Relaxed structures: Ca3Mg7Ag4

In Ca3Mg7Ag4, one Mg atom in 21 (site 4 of 4) was replaced by Zn or Pb. All runs used one cell of 42 atoms, in which the atoms and the lattice relaxed.

Ca3Mg7Ag4 (C2/m), relaxed in r2SCAN+rVV10:
{"group": "C2/m", "cell": {"a": 16.663, "b": 4.552, "c": 10.506, "beta": 124.34}, "sites": [["Ag", "4i", 0.1117, 0, 0.8242], ["Ag", "4i", 0.1638, 0.5, 0.267], ["Ca", "2a", 0, 0, 0], ["Ca", "4i", 0.1932, 0.5, 0.7045], ["Mg", "2c", 0, 0, 0.5], ["Mg", "4i", 0.0106, 0.5, 0.2992], ["Mg", "4i", 0.1637, 0, 0.4273], ["Mg", "4i", 0.1815, 0.5, 0.0171]]}

Ca3Mg7Ag4 (C2/m), relaxed in HISS:
{"group": "C2/m", "cell": {"a": 17.042, "b": 4.603, "c": 10.622, "beta": 124.25}, "sites": [["Ag", "4i", 0.1127, 0, 0.8243], ["Ag", "4i", 0.1631, 0.5, 0.2681], ["Ca", "2a", 0, 0, 0], ["Ca", "4i", 0.1925, 0.5, 0.7025], ["Mg", "2c", 0, 0, 0.5], ["Mg", "4i", 0.0094, 0.5, 0.2984], ["Mg", "4i", 0.1626, 0, 0.4269], ["Mg", "4i", 0.1819, 0.5, 0.0174]]}

Zn substituting for Mg (site 4 of 4) in Ca3Mg7Ag4 (C2/m), 1 in 21, relaxed in r2SCAN:
42
Lattice="-6.0528 0 8.748 -8.2699 -6.8399 0.0422 8.2699 -6.8399 -0.0422" pbc="T T T"
Ca -0.027 -9.069 0.048
Ca -0.024 -4.56 0.019
Ca -0.027 -0.051 0.048
Mg 2.877 -6.845 0.113
Mg -5.502 -4.56 0.061
Mg -5.393 -9.115 0.155
Ag 5.36 -6.848 1.509
Ag -2.975 -4.56 1.499
Ag -2.91 -9.112 1.551
Ag 1.107 -11.4 2.294
Ag 1.127 -6.818 2.362
Ag 1.127 -2.302 2.362
Ca 3.274 -9.127 2.539
Mg -1.6 -11.4 2.617
Ca -4.996 -6.833 2.581
Mg -1.627 -6.811 2.615
Ca 3.32 -4.56 2.591
Mg -1.627 -2.309 2.615
Mg 0.151 -9.097 3.748
Mg -8.119 -6.863 3.79
Mg 0.181 -4.56 3.793
Mg -3.026 -4.56 4.347
Mg -3.011 -13.659 4.364
Mg -3.011 -9.141 4.364
Mg -6.221 -4.56 5.027
Mg -6.06 -9.184 5.118
Mg 2.21 -6.776 5.076
Zn -4.31 -11.4 5.981
Mg -4.42 -6.8 6.087
Mg -4.42 -2.32 6.087
Ca -9.313 -9.142 6.195
Ca -1.044 -6.817 6.153
Ca -9.395 -4.56 6.187
Ag -6.996 -11.4 6.543
Ag -7.154 -6.853 6.462
Ag -7.154 -2.267 6.462
Ag -3.267 -9.133 7.134
Ag -11.536 -6.826 7.176
Ag -3.159 -4.56 7.187
Mg -0.749 -9.117 8.553
Mg -9.019 -6.843 8.595
Mg -0.67 -4.56 8.579

Zn substituting for Mg (site 4 of 4) in Ca3Mg7Ag4 (C2/m), 1 in 21, relaxed in PBEsol:
42
Lattice="-6.0013 0 8.674 -8.2113 -6.7931 0.0337 8.2113 -6.7931 -0.0337" pbc="T T T"
Ca -0.027 -9.006 0.048
Ca -0.024 -4.529 0.021
Ca -0.027 -0.052 0.048
Mg 2.846 -6.798 0.121
Mg -5.486 -4.529 0.056
Mg -5.365 -9.053 0.155
Ag -2.895 -9.049 1.536
Ag 5.317 -6.802 1.502
Ag -2.969 -4.529 1.48
Ag 1.102 -11.322 2.283
Ag 1.126 -6.77 2.348
Ag 1.126 -2.288 2.348
Ca 3.254 -9.066 2.515
Ca -4.957 -6.785 2.549
Mg -1.59 -11.322 2.591
Mg -1.613 -6.76 2.583
Ca 3.3 -4.529 2.568
Mg -1.613 -2.298 2.583
Mg 0.158 -9.033 3.721
Mg -8.054 -6.817 3.755
Mg 0.193 -4.529 3.778
Mg -2.985 -13.564 4.324
Mg -2.985 -9.08 4.324
Mg -2.997 -4.529 4.307
Mg 2.196 -6.734 5.038
Mg -6.176 -4.529 4.984
Mg -6.015 -9.117 5.072
Zn -4.27 -11.322 5.926
Mg -4.379 -6.751 6.037
Mg -4.379 -2.306 6.037
Ca -9.24 -9.08 6.143
Ca -1.029 -6.77 6.11
Ca -9.326 -4.529 6.137
Ag -7.099 -6.804 6.409
Ag -7.099 -2.254 6.409
Ag -6.929 -11.322 6.496
Ag -3.232 -9.07 7.072
Ag -11.444 -6.781 7.105
Ag -3.117 -4.529 7.127
Mg -0.733 -9.054 8.478
Mg -8.945 -6.797 8.511
Mg -0.647 -4.529 8.506

Zn substituting for Mg (site 4 of 4) in Ca3Mg7Ag4 (C2/m), 1 in 21, relaxed in r2SCAN+rVV10:
42
Lattice="-6.0183 0 8.6884 -8.2329 -6.8324 0.0349 8.2329 -6.8324 -0.0349" pbc="T T T"
Ca -0.027 -9.058 0.05
Ca -0.024 -4.555 0.022
Ca -0.027 -0.052 0.05
Mg 2.861 -6.838 0.116
Mg -5.485 -4.555 0.056
Mg -5.372 -9.105 0.151
Ag -2.894 -9.102 1.533
Ag 5.339 -6.84 1.498
Ag -2.965 -4.555 1.48
Ag 1.104 -11.387 2.287
Ag 1.125 -6.81 2.355
Ag 1.125 -2.3 2.355
Ca 3.26 -9.117 2.523
Mg -1.59 -11.387 2.598
Ca -4.973 -6.826 2.558
Mg -1.618 -6.802 2.596
Ca 3.307 -4.555 2.575
Mg -1.618 -2.308 2.596
Mg 0.15 -9.087 3.725
Mg -8.083 -6.856 3.759
Mg 0.182 -4.555 3.775
Mg -2.993 -13.644 4.332
Mg -2.993 -9.131 4.332
Mg -3.009 -4.555 4.314
Mg 2.21 -6.771 5.049
Mg -6.182 -4.555 4.996
Mg -6.023 -9.172 5.084
Zn -4.284 -11.387 5.936
Mg -4.392 -6.793 6.042
Mg -4.392 -2.317 6.042
Ca -1.031 -6.81 6.116
Ca -9.346 -4.555 6.144
Ca -9.264 -9.132 6.151
Ag -7.114 -6.845 6.415
Ag -7.114 -2.264 6.415
Ag -6.95 -11.387 6.498
Ag -3.253 -9.124 7.089
Ag -11.486 -6.818 7.124
Ag -3.142 -4.555 7.142
Mg -0.742 -9.108 8.495
Mg -8.975 -6.835 8.529
Mg -0.659 -4.555 8.521

Zn substituting for Mg (site 4 of 4) in Ca3Mg7Ag4 (C2/m), 1 in 21, relaxed in HSE06:
42
Lattice="-6.0952 0 8.7895 -8.3543 -6.9054 0.024 8.3543 -6.9054 -0.024" pbc="T T T"
Ca -0.021 -9.166 0.042
Ca -0.02 -4.604 0.017
Ca -0.021 -0.041 0.042
Mg -5.451 -9.202 0.146
Mg 2.904 -6.91 0.122
Mg -5.55 -4.604 0.058
Ag 5.407 -6.911 1.531
Ag -3.003 -4.604 1.505
Ag -2.947 -9.201 1.555
Ag 1.108 -11.509 2.317
Ag 1.127 -6.887 2.381
Ag 1.127 -2.32 2.381
Mg -1.632 -11.509 2.634
Ca 3.311 -9.213 2.569
Ca -5.043 -6.899 2.593
Mg -1.654 -6.881 2.633
Ca 3.351 -4.604 2.615
Mg -1.654 -2.326 2.633
Mg 0.146 -9.192 3.765
Mg -8.209 -6.921 3.789
Mg 0.174 -4.604 3.807
Mg -3.034 -13.788 4.387
Mg -3.034 -9.23 4.387
Mg -3.046 -4.604 4.369
Mg -6.256 -4.604 5.047
Mg -6.113 -9.267 5.13
Mg 2.241 -6.845 5.106
Zn -4.33 -11.509 6.018
Mg -4.436 -6.871 6.113
Mg -4.436 -2.336 6.113
Ca -9.396 -9.228 6.209
Ca -1.042 -6.884 6.185
Ca -9.465 -4.604 6.203
Ag -7.199 -6.919 6.476
Ag -7.199 -2.289 6.476
Ag -7.062 -11.509 6.557
Ag -3.256 -9.216 7.18
Ag -11.61 -6.896 7.204
Ag -3.17 -4.604 7.226
Mg -0.724 -9.202 8.609
Mg -9.078 -6.911 8.633
Mg -0.661 -4.604 8.633

Zn substituting for Mg (site 4 of 4) in Ca3Mg7Ag4 (C2/m), 1 in 21, relaxed in HISS:
42
Lattice="-6.1303 0 8.8332 -8.3619 -6.9342 0.0523 8.3619 -6.9342 -0.0523" pbc="T T T"
Ca -0.022 -4.623 0.021
Ca -0.024 -9.196 0.051
Mg 2.91 -6.941 0.105
Mg -5.56 -4.623 0.065
Ca -0.024 -0.049 0.051
Mg -5.452 -9.239 0.157
Ag 5.416 -6.94 1.518
Ag -3.007 -4.623 1.515
Ag -2.946 -9.24 1.571
Ag 1.104 -11.557 2.314
Ag 1.125 -6.914 2.384
Ag 1.125 -2.331 2.384
Ca 3.305 -9.252 2.56
Ca -5.057 -6.928 2.613
Mg -1.663 -6.908 2.65
Ca 3.346 -4.623 2.609
Mg -1.663 -2.338 2.65
Mg -1.64 -11.557 2.655
Mg 0.136 -9.227 3.773
Mg -8.226 -6.953 3.825
Mg 0.166 -4.623 3.816
Mg -3.048 -13.846 4.407
Mg -3.048 -9.268 4.407
Mg -3.065 -4.623 4.387
Mg 2.236 -6.87 5.124
Mg -6.281 -4.623 5.085
Mg -6.126 -9.31 5.176
Zn -4.348 -11.557 6.035
Mg -4.461 -6.896 6.135
Mg -4.461 -2.349 6.135
Ca -1.061 -6.91 6.205
Ca -9.423 -9.27 6.257
Ca -9.495 -4.623 6.255
Ag -7.229 -6.949 6.526
Ag -7.229 -2.297 6.526
Ag -7.075 -11.557 6.611
Ag -3.307 -9.259 7.201
Ag -11.669 -6.921 7.253
Ag -3.208 -4.623 7.253
Mg -0.768 -9.238 8.636
Mg -9.13 -6.941 8.688
Mg -0.694 -4.623 8.663

Pb substituting for Mg (site 4 of 4) in Ca3Mg7Ag4 (C2/m), 1 in 21, relaxed in r2SCAN:
42
Lattice="-6.0203 0 8.6173 -8.4466 -6.8232 -0.113 8.4466 -6.8232 0.113" pbc="T T T"
Ca -0.012 -4.549 0.001
Mg -5.478 -9.15 0.103
Mg -5.5 -4.549 0.052
Mg 2.968 -6.771 0.216
Ag -2.979 -4.549 1.438
Ag -2.95 -9.112 1.514
Ag 5.497 -6.809 1.627
Ag 1.163 -11.372 2.327
Ag 1.151 -6.806 2.361
Ag 1.151 -2.292 2.361
Mg -1.591 -11.372 2.544
Ca -5.057 -6.835 2.484
Mg -1.619 -6.815 2.545
Mg -1.619 -2.283 2.545
Ca 3.39 -9.086 2.597
Ca 3.424 -4.549 2.692
Mg -8.267 -6.829 3.603
Mg 0.18 -9.092 3.716
Mg 0.176 -4.549 3.732
Mg -3.005 -9.055 4.329
Mg -3.052 -4.549 4.267
Mg -3.005 -0.042 4.329
Mg -6.227 -9.097 4.896
Mg -6.224 -4.549 4.888
Mg 2.22 -6.823 5.009
Pb -4.323 -11.372 5.949
Ca -9.435 -9.132 5.989
Ca -9.417 -4.549 5.998
Mg -4.415 -6.811 6.051
Ca -0.988 -6.789 6.102
Mg -4.415 -2.286 6.051
Ag -7.217 -11.372 6.32
Ag -7.179 -6.836 6.262
Ag -7.179 -2.262 6.262
Ag -11.446 -6.917 7.083
Ag -3.093 -4.549 7.103
Ag -2.999 -9.004 7.196
Mg -8.967 -6.86 8.422
Mg -0.52 -9.061 8.535
Ca -6.005 -9.091 8.609
Mg -0.57 -4.549 8.553
Ca -6.005 -0.007 8.609

Pb substituting for Mg (site 4 of 4) in Ca3Mg7Ag4 (C2/m), 1 in 21, relaxed in PBEsol:
42
Lattice="-5.9805 0 8.565 -8.3877 -6.7676 -0.1101 8.3877 -6.7676 0.1101" pbc="T T T"
Ca -0.011 -4.512 0.001
Mg -5.443 -9.073 0.108
Mg -5.465 -4.512 0.061
Mg 2.944 -6.718 0.218
Ag -2.962 -4.512 1.438
Ag -2.936 -9.036 1.505
Ag 5.452 -6.755 1.615
Ag 1.157 -11.279 2.311
Ag 1.147 -6.753 2.336
Ag 1.147 -2.27 2.336
Mg -1.584 -11.279 2.529
Ca -5.019 -6.777 2.465
Mg -1.603 -6.758 2.522
Mg -1.603 -2.265 2.522
Ca 3.368 -9.014 2.576
Ca 3.4 -4.512 2.667
Mg -8.201 -6.773 3.589
Mg 0.187 -9.018 3.699
Mg 0.185 -4.512 3.716
Mg -3.028 -4.512 4.246
Mg -2.983 -8.975 4.3
Mg -2.983 -0.048 4.3
Mg -6.193 -9.019 4.861
Mg -6.185 -4.512 4.856
Mg 2.194 -6.772 4.971
Pb -4.303 -11.279 5.915
Ca -9.372 -9.054 5.962
Mg -4.388 -6.76 6.025
Ca -9.355 -4.512 5.968
Mg -4.388 -2.263 6.025
Ca -0.984 -6.737 6.072
Ag -7.135 -6.776 6.233
Ag -7.135 -2.247 6.233
Ag -7.169 -11.279 6.285
Ag -11.368 -6.852 7.033
Ag -2.98 -8.939 7.143
Ag -3.067 -4.512 7.057
Ca -14.352 -6.765 8.444
Mg -8.904 -6.801 8.367
Mg -0.517 -8.99 8.477
Mg -0.566 -4.512 8.495
Ca -5.964 -9.026 8.554

Pb substituting for Mg (site 4 of 4) in Ca3Mg7Ag4 (C2/m), 1 in 21, relaxed in r2SCAN+rVV10:
42
Lattice="-5.9965 0 8.5738 -8.4112 -6.8038 -0.111 8.4112 -6.8038 0.111" pbc="T T T"
Ca -0.012 -4.536 0.001
Mg -5.458 -9.124 0.104
Mg -5.482 -4.536 0.053
Mg 2.953 -6.752 0.215
Ag -2.97 -4.536 1.428
Ag -2.936 -9.085 1.503
Ag 5.475 -6.79 1.614
Ag 1.156 -11.34 2.314
Ag 1.145 -6.784 2.349
Ag 1.145 -2.287 2.349
Mg -1.586 -11.34 2.531
Ca -5.039 -6.817 2.467
Mg -1.615 -6.796 2.535
Mg -1.615 -2.275 2.535
Ca 3.372 -9.059 2.578
Ca 3.408 -4.536 2.675
Mg -8.236 -6.809 3.586
Mg 0.176 -9.066 3.697
Mg 0.171 -4.536 3.716
Mg -3.038 -4.536 4.245
Mg -2.991 -9.029 4.306
Mg -2.991 -0.042 4.306
Mg -6.197 -9.073 4.875
Mg -6.197 -4.536 4.865
Mg 2.214 -6.802 4.986
Pb -4.301 -11.34 5.913
Ca -9.393 -9.105 5.965
Mg -4.397 -6.794 6.019
Ca -9.376 -4.536 5.974
Mg -4.397 -2.277 6.019
Ca -0.982 -6.77 6.076
Ag -7.148 -6.819 6.232
Ag -7.148 -2.253 6.232
Ag -7.181 -11.34 6.293
Ag -11.402 -6.893 7.049
Ag -3.084 -4.536 7.066
Ag -2.991 -8.982 7.16
Mg -8.927 -6.84 8.378
Mg -0.515 -9.035 8.489
Ca -14.393 -6.808 8.455
Mg -0.569 -4.536 8.507
Ca -5.981 -9.068 8.566

Pb substituting for Mg (site 4 of 4) in Ca3Mg7Ag4 (C2/m), 1 in 21, relaxed in HSE06:
42
Lattice="-6.0676 0 8.6543 -8.5343 -6.8793 -0.1282 8.5343 -6.8793 0.1282" pbc="T T T"
Mg -5.569 -4.586 0.045
Ca -0.01 -4.586 0
Mg -5.536 -9.227 0.094
Mg 2.998 -6.825 0.223
Ag -3.025 -4.586 1.429
Ag -2.986 -9.187 1.517
Ag 5.548 -6.864 1.645
Ag 1.167 -11.466 2.354
Ag 1.155 -6.864 2.38
Ag 1.155 -2.308 2.38
Ca -5.109 -6.891 2.495
Mg -1.619 -11.466 2.56
Ca 3.425 -9.16 2.623
Mg -1.641 -6.869 2.553
Mg -1.641 -2.304 2.553
Ca 3.459 -4.586 2.719
Mg -8.361 -6.885 3.609
Mg 0.173 -9.167 3.737
Mg 0.182 -4.586 3.758
Mg -3.031 -9.136 4.349
Mg -3.076 -4.586 4.28
Mg -3.031 -0.036 4.349
Mg -6.266 -9.174 4.915
Mg -6.258 -4.586 4.909
Mg 2.268 -6.877 5.043
Pb -4.346 -11.466 5.986
Ca -9.517 -9.209 5.997
Ca -9.5 -4.586 6.013
Mg -4.435 -6.87 6.073
Ca -0.982 -6.842 6.125
Mg -4.435 -2.303 6.073
Ag -7.261 -11.466 6.348
Ag -7.229 -6.892 6.28
Ag -7.229 -2.281 6.28
Ag -11.548 -6.97 7.102
Ag -3.105 -4.586 7.132
Ag -3.014 -9.082 7.23
Mg -9.046 -6.922 8.449
Ca -14.585 -6.882 8.515
Ca -6.05 -9.17 8.643
Mg -0.512 -9.13 8.578
Mg -0.565 -4.586 8.597

Pb substituting for Mg (site 4 of 4) in Ca3Mg7Ag4 (C2/m), 1 in 21, relaxed in HISS:
42
Lattice="-6.0848 0 8.6644 -8.5627 -6.8982 -0.1315 8.5627 -6.8982 0.1315" pbc="T T T"
Mg -5.59 -4.599 0.039
Ca -0.01 -4.599 0
Mg -5.55 -9.249 0.091
Mg 3.013 -6.847 0.223
Ag -3.039 -4.599 1.423
Ag -2.992 -9.212 1.518
Ag 5.57 -6.884 1.65
Ag 1.171 -11.497 2.361
Ag 1.158 -6.882 2.39
Ag 1.158 -2.316 2.39
Ca -5.128 -6.91 2.5
Mg -1.626 -11.497 2.56
Ca 3.435 -9.185 2.632
Mg -1.649 -6.886 2.556
Mg -1.649 -2.312 2.556
Ca 3.471 -4.599 2.725
Mg -8.397 -6.903 3.606
Mg 0.166 -9.193 3.737
Mg 0.18 -4.599 3.764
Mg -3.083 -4.599 4.283
Mg -3.04 -9.168 4.355
Mg -3.04 -0.029 4.355
Mg -6.275 -9.203 4.926
Mg -6.273 -4.599 4.917
Mg 2.287 -6.893 5.058
Pb -4.353 -11.497 5.996
Ca -9.542 -9.236 5.999
Ca -9.529 -4.599 6.017
Mg -4.444 -6.886 6.079
Ca -0.98 -6.86 6.13
Mg -4.444 -2.312 6.079
Ag -7.249 -6.913 6.282
Ag -7.249 -2.285 6.282
Ag -7.268 -11.497 6.358
Ag -11.59 -6.985 7.104
Ag -3.112 -4.599 7.142
Ag -3.027 -9.111 7.236
Mg -9.081 -6.943 8.458
Mg -0.518 -9.153 8.589
Mg -0.567 -4.599 8.609
Ca -6.069 -9.19 8.655
Ca -6.069 -0.007 8.655
